Relaxed structures: Mg4SiGeO8

In Mg4SiGeO8, every Si atom was replaced by Ti or Sn. Each began in the structure of Mg4SiGeO8, and the atoms and the lattice relaxed within its symmetry.

Mg4SiGeO8 (F-43m), relaxed in r2SCAN+D3(BJ)-ATM (our DFT code):
{"group": "F-43m", "cell": {"a": 8.138}, "sites": [["Ge", "4a", 0, 0, 0], ["Mg", "16e", 0.1249, 0.1249, 0.3751], ["O", "16e", 0.1254, 0.1254, 0.1254], ["O", "16e", 0.1315, 0.1315, 0.6315], ["Si", "4d", 0.25, 0.25, 0.75]]}

Mg4SiGeO8 (F-43m), relaxed in MS1 (VASP):
{"group": "F-43m", "cell": {"a": 8.176}, "sites": [["Ge", "4a", 0, 0, 0], ["Mg", "16e", 0.125, 0.125, 0.375], ["O", "16e", 0.1253, 0.1253, 0.1253], ["O", "16e", 0.1315, 0.1315, 0.6315], ["Si", "4d", 0.25, 0.25, 0.75]]}

Mg4SnGeO8 (F-43m), relaxed in r2SCAN+D3(BJ)-ATM (our DFT code):
{"group": "F-43m", "cell": {"a": 8.402}, "sites": [["Ge", "4a", 0, 0, 0], ["Mg", "16e", 0.124, 0.124, 0.376], ["O", "16e", 0.1165, 0.1165, 0.6165], ["O", "16e", 0.1236, 0.1236, 0.1236], ["Sn", "4d", 0.25, 0.25, 0.75]]}

Mg4SnGeO8 (F-43m), relaxed in MS1 (VASP):
{"group": "F-43m", "cell": {"a": 8.45}, "sites": [["Ge", "4a", 0, 0, 0], ["Mg", "16e", 0.1239, 0.1239, 0.3761], ["O", "16e", 0.116, 0.116, 0.616], ["O", "16e", 0.1235, 0.1235, 0.1235], ["Sn", "4d", 0.25, 0.25, 0.75]]}
